Relaxed structures: WRu2Zn

One point defect at a time was put into WRu2Zn: Zn vacancy; W vacancy; Zn-on-W antisite. The perfect cell has 32 atoms. Its lattice was held, and the atoms relaxed.

WRu2Zn (Fm-3m), relaxed in r2SCAN+D3(BJ):
{"group": "Fm-3m", "cell": {"a": 6.054}, "sites": [["Ru", "8c", 0.25, 0.25, 0.25], ["W", "4a", 0, 0, 0], ["Zn", "4b", 0, 0, 0.5]]}

A neutral Zn vacancy in WRu2Zn (Fm-3m), 32-atom cell, relaxed in r2SCAN:
{"group": "Fm-3m", "cell": {"a": 12.155}, "sites": [["Ru", "32f", 0.1226, 0.1226, 0.3774], ["Ru", "32f", 0.1254, 0.1254, 0.1254], ["W", "8c", 0.25, 0.25, 0.25], ["W", "24e", 0, 0, 0.2516], ["Zn", "4a", 0, 0, 0], ["Zn", "24d", 0, 0.25, 0.25]]}

A neutral Zn vacancy in WRu2Zn (Fm-3m), 32-atom cell, relaxed in PBEsol:
{"group": "Fm-3m", "cell": {"a": 12.106}, "sites": [["Ru", "32f", 0.1224, 0.1224, 0.3776], ["Ru", "32f", 0.1254, 0.1254, 0.1254], ["W", "8c", 0.25, 0.25, 0.25], ["W", "24e", 0, 0, 0.2514], ["Zn", "4a", 0, 0, 0], ["Zn", "24d", 0, 0.25, 0.25]]}

A neutral Zn vacancy in WRu2Zn (Fm-3m), 32-atom cell, relaxed in r2SCAN+D3(BJ):
{"group": "Fm-3m", "cell": {"a": 12.108}, "sites": [["Ru", "32f", 0.1225, 0.1225, 0.3775], ["Ru", "32f", 0.1254, 0.1254, 0.1254], ["W", "8c", 0.25, 0.25, 0.25], ["W", "24e", 0, 0, 0.2515], ["Zn", "4a", 0, 0, 0], ["Zn", "24d", 0, 0.25, 0.25]]}

A neutral W vacancy in WRu2Zn (Fm-3m), 32-atom cell, relaxed in r2SCAN:
{"group": "Fm-3m", "cell": {"a": 12.155}, "sites": [["Ru", "32f", 0.1242, 0.1242, 0.3758], ["Ru", "32f", 0.1256, 0.1256, 0.1256], ["W", "4b", 0, 0, 0.5], ["W", "24d", 0, 0.25, 0.25], ["Zn", "8c", 0.25, 0.25, 0.25], ["Zn", "24e", 0, 0, 0.2463]]}

A neutral W vacancy in WRu2Zn (Fm-3m), 32-atom cell, relaxed in PBEsol:
{"group": "Fm-3m", "cell": {"a": 12.106}, "sites": [["Ru", "32f", 0.1242, 0.1242, 0.3758], ["Ru", "32f", 0.1253, 0.1253, 0.1253], ["W", "4b", 0, 0, 0.5], ["W", "24d", 0, 0.25, 0.25], ["Zn", "8c", 0.25, 0.25, 0.25], ["Zn", "24e", 0, 0, 0.2467]]}

A neutral W vacancy in WRu2Zn (Fm-3m), 32-atom cell, relaxed in r2SCAN+D3(BJ):
{"group": "Fm-3m", "cell": {"a": 12.108}, "sites": [["Ru", "32f", 0.1242, 0.1242, 0.3758], ["Ru", "32f", 0.1253, 0.1253, 0.1253], ["W", "4b", 0, 0, 0.5], ["W", "24d", 0, 0.25, 0.25], ["Zn", "8c", 0.25, 0.25, 0.25], ["Zn", "24e", 0, 0, 0.2464]]}

A neutral Zn-on-W antisite in WRu2Zn (Fm-3m), 32-atom cell, relaxed in r2SCAN:
{"group": "Fm-3m", "cell": {"a": 12.155}, "sites": [["Ru", "32f", 0.1244, 0.1244, 0.3756], ["Ru", "32f", 0.1257, 0.1257, 0.1257], ["W", "4b", 0, 0, 0.5], ["W", "24d", 0, 0.25, 0.25], ["Zn", "4a", 0, 0, 0], ["Zn", "8c", 0.25, 0.25, 0.25], ["Zn", "24e", 0, 0, 0.2485]]}

A neutral Zn-on-W antisite in WRu2Zn (Fm-3m), 32-atom cell, relaxed in PBEsol:
{"group": "Fm-3m", "cell": {"a": 12.106}, "sites": [["Ru", "32f", 0.1244, 0.1244, 0.3756], ["Ru", "32f", 0.1256, 0.1256, 0.1256], ["W", "4b", 0, 0, 0.5], ["W", "24d", 0, 0.25, 0.25], ["Zn", "4a", 0, 0, 0], ["Zn", "8c", 0.25, 0.25, 0.25], ["Zn", "24e", 0, 0, 0.2487]]}

A neutral Zn-on-W antisite in WRu2Zn (Fm-3m), 32-atom cell, relaxed in r2SCAN+D3(BJ):
{"group": "Fm-3m", "cell": {"a": 12.108}, "sites": [["Ru", "32f", 0.1244, 0.1244, 0.3756], ["Ru", "32f", 0.1256, 0.1256, 0.1256], ["W", "4b", 0, 0, 0.5], ["W", "24d", 0, 0.25, 0.25], ["Zn", "4a", 0, 0, 0], ["Zn", "8c", 0.25, 0.25, 0.25], ["Zn", "24e", 0, 0, 0.2485]]}
